Relaxed structures: Hf2RuSi2

Films of Hf2RuSi2 with (010) faces were cut to different thicknesses. Each has the bulk's composition, and bare surfaces. Indices refer to the conventional cell of the ordered crystal (C2/m). The in-plane lattice was held at the bulk's, and all atoms relaxed.

Hf2RuSi2 (C2/m), relaxed in PBEsol:
{"group": "C2/m", "cell": {"a": 9.873, "b": 3.977, "c": 9.367, "beta": 118.17}, "sites": [["Hf", "4i", 0.0063, 0, 0.1801], ["Hf", "4i", 0.1845, 0, 0.599], ["Ru", "4i", 0.224, 0.5, 0.8723], ["Si", "4i", 0.0189, 0.5, 0.3791], ["Si", "4i", 0.1401, 0.5, 0.0733]]}

The (010) surface of Hf2RuSi2 (C2/m), 4.0 Å film, relaxed in r2SCAN:
20
Lattice="9.4214 -0.0039 0 -4.6924 8.733 0 0 0 14.9885" pbc="T T F"
Si -0.027 1.301 6.178
Si 4.756 7.428 6.178
Si 3.486 0.191 6.339
Si 1.243 8.538 6.339
Ru 7.078 2.032 6.637
Ru -2.349 6.697 6.637
Hf -0.807 4.346 6.848
Hf 5.536 4.384 6.848
Hf 2.182 2.751 6.877
Hf 2.547 5.979 6.877
Hf 7.882 0.017 8.141
Hf 4.893 1.612 8.112
Hf -0.164 7.117 8.112
Hf -3.153 8.712 8.141
Ru -0.003 2.33 8.352
Ru 4.732 6.399 8.352
Si 3.589 4.171 8.649
Si 1.14 4.558 8.649
Si 7.102 3.062 8.811
Si -2.373 5.667 8.811

The (010) surface of Hf2RuSi2 (C2/m), 4.0 Å film, relaxed in PBEsol:
20
Lattice="9.3667 -0.0001 0 -4.6616 8.7036 0 0 0 14.9885" pbc="T T F"
Si -0.022 1.288 6.174
Si 4.727 7.416 6.174
Si 3.451 0.186 6.322
Si 1.254 8.517 6.322
Ru 7.035 2.03 6.643
Ru -2.33 6.673 6.643
Hf -0.801 4.346 6.839
Hf 5.506 4.358 6.839
Hf 2.179 2.742 6.899
Hf 2.526 5.962 6.899
Hf 7.837 0.006 8.15
Hf 4.857 1.61 8.089
Hf -0.152 7.093 8.089
Hf -3.132 8.697 8.15
Ru 0 2.321 8.345
Ru 4.705 6.382 8.345
Si 3.585 4.165 8.667
Si 1.12 4.538 8.667
Si 7.058 3.064 8.814
Si -2.353 5.64 8.814

The (010) surface of Hf2RuSi2 (C2/m), 6.0 Å film, relaxed in r2SCAN:
30
Lattice="9.4214 -0.0039 0 -4.6924 8.733 0 0 0 16.9771" pbc="T T F"
Si 0.001 1.23 6.367
Si 4.728 7.499 6.367
Si 3.512 0.108 6.521
Ru 7.134 1.976 6.488
Ru -2.405 6.753 6.488
Si 1.217 8.621 6.521
Hf 5.464 4.34 6.628
Hf -0.735 4.389 6.628
Hf 2.209 2.783 6.708
Hf 2.52 5.946 6.708
Hf 7.79 0.074 8.489
Hf 4.701 1.62 8.489
Ru -0.092 2.436 8.489
Si 6.999 3.065 8.489
Si 3.598 4.153 8.489
Si 1.131 4.576 8.489
Si -2.27 5.665 8.489
Ru 4.821 6.293 8.489
Hf 0.028 7.109 8.489
Hf -3.061 8.655 8.489
Hf 2.209 2.783 10.269
Hf 5.464 4.34 10.349
Hf -0.735 4.389 10.349
Hf 2.52 5.946 10.269
Si 3.512 0.108 10.456
Ru 7.134 1.976 10.489
Ru -2.405 6.753 10.489
Si 1.217 8.621 10.456
Si 0.001 1.23 10.61
Si 4.728 7.499 10.61

The (010) surface of Hf2RuSi2 (C2/m), 6.0 Å film, relaxed in PBEsol:
30
Lattice="9.3667 -0.0001 0 -4.6616 8.7036 0 0 0 16.9771" pbc="T T F"
Si -0.002 1.23 6.376
Si 4.707 7.473 6.376
Si 3.478 0.114 6.534
Ru 7.085 1.979 6.491
Ru -2.38 6.725 6.491
Si 1.227 8.59 6.534
Hf 5.436 4.322 6.627
Hf -0.731 4.381 6.627
Hf 2.211 2.764 6.727
Hf 2.494 5.939 6.727
Hf 7.753 0.064 8.489
Hf 4.683 1.62 8.489
Ru -0.089 2.423 8.489
Si 6.957 3.069 8.489
Si 3.583 4.148 8.489
Si 1.122 4.555 8.489
Si -2.252 5.634 8.489
Ru 4.794 6.281 8.489
Hf 0.022 7.083 8.489
Hf -3.048 8.639 8.489
Hf 2.211 2.764 10.25
Hf 2.494 5.939 10.25
Si 3.478 0.114 10.443
Hf 5.436 4.322 10.35
Hf -0.731 4.381 10.35
Si 1.227 8.59 10.443
Ru 7.085 1.979 10.486
Ru -2.38 6.725 10.486
Si -0.002 1.23 10.601
Si 4.707 7.473 10.601

The (010) surface of Hf2RuSi2 (C2/m), 8.0 Å film, relaxed in r2SCAN:
40
Lattice="9.4214 -0.0039 0 -4.6924 8.733 0 0 0 18.9656" pbc="T T F"
Si -0.131 1.185 6.15
Si 4.86 7.544 6.15
Si 3.539 0.092 6.52
Si 1.19 8.638 6.52
Ru 7.064 2.005 6.572
Ru -2.335 6.724 6.572
Hf 5.524 4.233 6.677
Hf -0.795 4.496 6.677
Hf 2.164 2.689 6.817
Hf 2.565 6.04 6.817
Ru 0.005 2.393 8.276
Ru 4.724 6.336 8.276
Hf 7.752 -0.001 8.482
Hf 4.789 1.629 8.512
Si 3.596 4.149 8.532
Si 1.133 4.58 8.532
Hf -0.06 7.1 8.512
Hf -3.023 8.73 8.482
Si 7.092 3.105 8.603
Si -2.363 5.624 8.603
Si 3.479 0.214 10.434
Si -0.017 1.257 10.362
Si 4.746 7.472 10.362
Si 1.25 8.515 10.434
Hf 2.286 2.733 10.454
Hf -0.676 4.364 10.483
Hf 5.405 4.366 10.483
Hf 2.443 5.996 10.454
Ru 7.07 1.969 10.69
Ru -2.341 6.76 10.69
Hf 4.911 1.674 12.149
Hf -0.182 7.056 12.149
Hf 1.551 0.13 12.289
Hf 3.178 8.599 12.289
Ru 0.011 2.358 12.394
Si 3.536 4.271 12.446
Si 1.193 4.458 12.446
Ru 4.718 6.371 12.394
Si 7.206 3.177 12.815
Si -2.477 5.552 12.815

The (010) surface of Hf2RuSi2 (C2/m), 8.0 Å film, relaxed in PBEsol:
40
Lattice="9.3667 -0.0001 0 -4.6616 8.7036 0 0 0 18.9656" pbc="T T F"
Si -0.113 1.186 6.178
Si 4.818 7.517 6.178
Si 3.507 0.096 6.528
Si 1.198 8.607 6.528
Ru 7.027 2.005 6.577
Ru -2.322 6.698 6.577
Hf 5.491 4.213 6.684
Hf -0.786 4.491 6.684
Hf 2.164 2.681 6.849
Hf 2.541 6.022 6.849
Ru 0 2.395 8.289
Ru 4.705 6.308 8.289
Hf 1.651 0.001 8.474
Hf 4.768 1.625 8.507
Hf -0.063 7.078 8.507
Hf 3.054 8.702 8.474
Si 7.048 3.104 8.611
Si 3.584 4.132 8.551
Si 1.121 4.571 8.551
Si -2.343 5.599 8.611
Si 3.451 0.219 10.414
Si -0.012 1.247 10.354
Si 4.717 7.456 10.354
Si 1.254 8.484 10.414
Hf 2.268 2.727 10.459
Hf -0.679 4.353 10.491
Hf 5.385 4.35 10.491
Hf 2.437 5.977 10.459
Ru 7.036 1.956 10.677
Ru -2.331 6.747 10.677
Hf 4.872 1.671 12.117
Hf -0.167 7.033 12.117
Hf 1.544 0.139 12.282
Hf 3.161 8.565 12.282
Ru 0.009 2.346 12.389
Si 3.529 4.256 12.438
Si 1.176 4.448 12.438
Ru 4.696 6.357 12.389
Si 7.149 3.165 12.788
Si -2.444 5.538 12.788
